Crystal record: Sn2Pb13Si (P3m1)

Sn2Pb13Si was modelled from Sn2Ge13Si (P3m1; itself made from Ge by substitution) by replacing Ge by Pb.

Structure relaxed by r2SCAN in the program VASP. Also run on that structure: the hybrid HSE06 (VASP). Relaxed separately: PBEsol (VASP) and the machine-learned potential PET-OMat-S.

Computing times, on virtual CPUs of a shared Intel Xeon server
Method | k-points | One run
r2SCAN (VASP) | 8×8×1 | not given
r2SCAN (GPAW) | 8×8×1 | 53 min on 8 CPUs
PBEsol (VASP) | 8×8×1 | not given
r2SCAN+rVV10 (VASP) | 8×8×1 | not given
HSE06 (VASP) | 8×8×1 | not given
PET-OMat-S | n/a | under 1 s on 1 CPU
One run is the wall time to compute the 16-atom cell from scratch, at fixed geometry with those k-points, plus any analysis of its bands, orbitals and charges, which differs between methods. HSE06 (VASP) takes its exact exchange from every second k-point along each axis.

A machine-learned potential finds that this structure, once disturbed, distorts and gains at least 215 meV per atom. HSE06 tends to make a metal's bands too wide and its moments too large, so a GGA is often nearer to measurement. The density of states is a broadened average over interpolated bands, and can be 20% or more from the value at the Fermi level itself.

Trigonal, P3m1 (No. 156), with a = 4.804 Å, c = 31.657 Å
Si 1b (1/3, 2/3, 0.6716)
Pb 1a (0, 0, 0.2985), 1a (0, 0, 0.4565), 1a (0, 0, 0.0458), 1b (1/3, 2/3, 0.1762), 1c (2/3, 1/3, 0.3327), 1b (1/3, 2/3, 0.0799), 1a (0, 0, 0.6923), 1a (0, 0, 0.7873), 1a (0, 0, 0.9517), 1a (0, 0, 0.5507), 1c (2/3, 1/3, 0.8214), 1c (2/3, 1/3, 0.9173), 1b (1/3, 2/3, 0.5854)
Sn 1a (0, 0, 0.2067), 1c (2/3, 1/3, 0.4260)

Method | Formation energy (eV/atom) | Volume per atom (Å³) | Density of states within 0.4 eV of E_F (states/eV per atom)
r2SCAN | 0.227 | 39.55 | 0.28
HSE06 | n/a | n/a | 0.22
PBEsol | 0.336 | 38.79 | 0.34
PET-OMat-S | 0.298 | 41.00 | n/a

It has no band gap in r2SCAN, and the states at the Fermi level are mainly Pb p. It has none in HSE06 either. r2SCAN-L in the program VASP has no result, as it failed a test of convergence.

At 0 K, PET-OMat-S finds a vibration that is very soft or unstable. In r2SCAN it is unstable against its elements.